Tetragonal Ba2HfNbO6 from first principles

This crystal was built from Ba2HfTiO6 (P4mm; itself made from BaTiO3 by substitution) by replacing Ti by Zr, then replacing Zr by Nb.

VASP relaxed the cell in PBEsol, with PBE PAW potentials (O, Nb_sv, Ba_sv, Hf_pv), a 520 eV cutoff, Gaussian smearing of 0.1 eV. A copy was also relaxed with the machine-learned potential MACE-MPA-0 and r2SCAN (our DFT code).

Computing times, on virtual CPUs of a shared Intel Xeon (Granite Rapids) server
Method | k-points | One run
PBEsol (VASP) | 8×8×4 | not given
r2SCAN (our DFT code) | 8×8×4 | 52 s on 1 CPU
MACE-MPA-0 | n/a | under 1 s on 1 CPU
One run is the wall time to compute the 10-atom cell from scratch, at fixed geometry with those k-points, plus any analysis of its bands, orbitals and charges, which differs between methods.

The density of states is a broadened average over interpolated bands, and can be 20% or more from the value at the Fermi level itself.

data_Ba2HfNbO6
_symmetry_space_group_name_H-M 'P4/mmm'
_symmetry_Int_Tables_number 123
_cell_length_a 4.114
_cell_length_b 4.114
_cell_length_c 8.256
_cell_angle_alpha 90
_cell_angle_beta 90
_cell_angle_gamma 90
loop_
_atom_site_label
_atom_site_fract_x
_atom_site_fract_y
_atom_site_fract_z
O1 0 0.5 0
O2 0 0 0.2532
O3 0 0.5 0.5
Nb1 0 0 0.5
Ba1 0.5 0.5 0.2514
Hf1 0 0 0

At 0 K, r2SCAN finds no imaginary vibration at the zone centre.

Formation energy (eV/atom): PBEsol gives −3.213, MACE-MPA-0 gives −3.204, r2SCAN gives −3.363
Volume per atom (Å³): PBEsol gives 13.98, MACE-MPA-0 gives 14.63, r2SCAN gives 14.19
Bulk modulus (GPa): MACE-MPA-0 gives 155
Density of states at E_F (states/eV per atom): PBEsol gives 0.24, r2SCAN gives 0.26
Highest phonon at Γ (cm⁻¹): MACE-MPA-0 gives 627, r2SCAN gives 676

It has no band gap in PBEsol, and the states at the Fermi level are mainly Nb d.